Relaxed structures: LaPtBi

Films of LaPtBi with (11-20) faces were cut to different thicknesses. Each has the bulk's composition, and bare surfaces. The in-plane lattice was held at the bulk's, and all atoms relaxed.

The (11-20) surface of LaPtBi (P63mc), 4.7 Å film, relaxed in r2SCAN:
12
Lattice="8.2994 0 0 0 8.1616 0 0 0 15.3569" pbc="T T F"
Bi 2.24 1.334 5.978
Bi 6.39 6.828 5.978
Pt 6.391 1.33 6.943
Pt 2.239 6.832 6.943
La 0.165 4.081 7.028
La 4.315 4.081 7.029
La 0.165 0 8.329
La 4.315 0 8.327
Pt 2.239 2.751 8.414
Pt 6.391 5.411 8.414
Bi 6.39 2.747 9.379
Bi 2.24 5.415 9.379

The (11-20) surface of LaPtBi (P63mc), 4.7 Å film, relaxed in PBEsol:
12
Lattice="7.9316 0 0 0 8.164 0 0 0 15.3569" pbc="T T F"
Bi 2.142 1.292 5.993
Bi 6.106 6.872 5.993
Pt 6.107 1.38 6.931
Pt 2.14 6.783 6.931
La 0.158 4.082 6.981
La 4.123 4.082 6.983
La 0.158 0 8.376
La 4.123 0 8.374
Pt 2.14 2.702 8.426
Pt 6.107 5.462 8.426
Bi 6.106 2.79 9.364
Bi 2.142 5.374 9.364

The (11-20) surface of LaPtBi (P63mc), 7.1 Å film, relaxed in r2SCAN:
18
Lattice="8.2994 0 0 0 8.1616 0 0 0 17.7139" pbc="T T F"
Bi 1.844 1.343 6.233
Bi 5.994 6.819 6.233
Pt 7.289 1.319 6.714
La 4.03 4.044 6.741
La 8.18 4.117 6.741
Pt 3.139 6.843 6.714
La 4.25 0.042 8.857
Pt 2.171 2.692 8.857
Bi 6.086 2.68 8.857
Bi 1.936 5.482 8.857
Pt 6.32 5.47 8.857
La 0.1 8.119 8.857
Pt 7.289 1.319 11
La 4.03 4.044 10.973
La 8.18 4.117 10.973
Pt 3.139 6.843 11
Bi 1.844 1.343 11.481
Bi 5.994 6.819 11.481

The (11-20) surface of LaPtBi (P63mc), 7.1 Å film, relaxed in PBEsol:
18
Lattice="7.9316 0 0 0 8.164 0 0 0 17.7139" pbc="T T F"
Bi 1.78 1.332 6.244
Bi 5.746 6.832 6.244
Pt 6.888 1.297 6.729
La 3.885 4.06 6.723
La 7.85 4.104 6.723
Pt 2.922 6.867 6.729
La 4.084 0.04 8.857
Pt 2.108 2.686 8.857
Bi 5.814 2.699 8.857
Bi 1.848 5.465 8.857
Pt 6.074 5.478 8.857
La 0.119 8.123 8.857
Pt 6.888 1.297 10.985
La 3.885 4.06 10.99
La 7.85 4.104 10.99
Pt 2.922 6.867 10.985
Bi 1.78 1.332 11.47
Bi 5.746 6.832 11.47

The (11-20) surface of LaPtBi (P63mc), 9.4 Å film, relaxed in r2SCAN:
24
Lattice="8.2994 0 0 0 8.1616 0 0 0 20.0708" pbc="T T F"
Bi 2.023 1.45 5.977
Bi 6.172 6.711 5.978
Pt 6.311 1.169 6.899
La 4.391 3.79 6.888
La 0.241 4.372 6.889
Pt 2.161 6.992 6.9
La 0.175 0.032 8.515
Pt 2.216 2.651 8.526
Pt 6.365 5.511 8.528
La 4.325 8.13 8.515
Bi 6.625 2.799 9.117
Bi 2.474 5.362 9.118
Bi 2.474 1.281 10.953
Bi 6.625 6.88 10.953
Pt 6.365 1.43 11.543
Pt 2.216 6.732 11.545
La 4.325 4.049 11.556
La 0.175 4.112 11.556
La 0.241 0.291 13.182
Pt 2.161 2.911 13.171
Pt 6.311 5.25 13.171
La 4.391 7.871 13.183
Bi 6.172 2.63 14.093
Bi 2.023 5.531 14.094

The (11-20) surface of LaPtBi (P63mc), 9.4 Å film, relaxed in PBEsol:
24
Lattice="7.9316 0 0 0 8.164 0 0 0 20.0708" pbc="T T F"
Bi 1.675 1.442 6.031
Bi 5.64 6.722 6.031
Pt 6.19 1.206 6.841
Pt 2.226 6.958 6.841
La 4.203 3.626 6.859
La 0.238 4.537 6.859
La 4.187 0.053 8.566
Pt 1.988 2.662 8.585
Pt 5.954 5.502 8.585
La 0.221 8.111 8.565
Bi 6.498 2.788 9.08
Bi 2.531 5.376 9.079
Bi 2.531 1.294 10.991
Bi 6.498 6.87 10.991
Pt 5.954 1.42 11.486
La 0.221 4.029 11.506
La 4.187 4.135 11.505
Pt 1.988 6.744 11.485
La 0.238 0.455 13.211
Pt 2.226 2.876 13.23
Pt 6.19 5.288 13.23
La 4.203 7.708 13.211
Bi 5.64 2.64 14.04
Bi 1.675 5.524 14.039
